TaWTiRu (F-43m)

This crystal was modelled from TaWMoRu (F-43m; itself made from Ta2MoRu by substitution) by replacing Mo by Ti.

Method
The DFT code relaxed the cell in PBEsol, with the DFT code's soft PAW datasets, plane waves to 420 eV, Gaussian smearing of 0.1 eV. A copy was also relaxed with the machine-learned potential MACE-MPA-0.

Computing times, on virtual CPUs of a shared Intel Xeon (Granite Rapids) server
Method | k-points | One run
PBEsol | 10×10×10 | 17 s on 1 CPU
r2SCAN | 10×10×10 | 19 s on 1 CPU
MACE-MPA-0 | n/a | under 1 s on 1 CPU
One run is the wall time to compute the 4-atom cell from scratch, at fixed geometry with those k-points, plus any analysis of its bands, orbitals and charges, which differs between methods.

The plasma energy is the unscreened one, from the bands' slopes on the Fermi surface, which was sampled on a fine grid of its own, and not on the k-mesh. It is not the plasmon's energy, which is shifted by transitions between bands. Among metals that have been measured, Drude fits to optical data mostly come within 10% of such values for simple and noble metals. They are up to about 40% lower for transition metals and their compounds, and lower still for strongly correlated ones. Spin-orbit coupling can matter with Ta and W: in tests on metals with 5d elements, it lowered the plasma energy by 5% typically and 17% at most. The resistivity is only the part that phonons cause in a perfect, ordered crystal, by the Boltzmann equation with harmonic phonons and no thermal expansion. In tests, half of 39 compounds measured 1.2 to 2 times PBEsol's, in part from their defects. A third measured more, carbides often several times as much, and a few somewhat less. Spin-orbit coupling is left out, and can matter with Ta or W: in tests with Ta, W, Re, Ir and Pt, leaving it out put the resistivity 4 to 36% low.

Structure
The crystal is cubic (F-43m). Its primitive cell in JSON:
{"lattice_angstrom": [[0.0, 3.1263, 3.1263], [3.1263, 0.0, 3.1263], [3.1263, 3.1263, 0.0]], "species": ["Ti", "Ru", "Ta", "W"], "fractional": [[0.5, 0.5, 0.5], [0.0, 0.0, 0.0], [0.75, 0.75, 0.75], [0.25, 0.25, 0.25]]}

Stability
At 0 K, PBEsol finds no imaginary vibration in a supercell of 108 atoms.

Properties
Property | Method and value
Formation energy (eV/atom) | PBEsol gives −0.129, MACE-MPA-0 gives −0.117
Volume per atom (Å³) | PBEsol gives 15.28, MACE-MPA-0 gives 15.85
Resistivity from phonons at 300 K (mean over directions), in μΩ cm | PBEsol gives 9.3
Drude plasma energy (mean over directions), in eV | PBEsol gives 5.41

It has no band gap in PBEsol.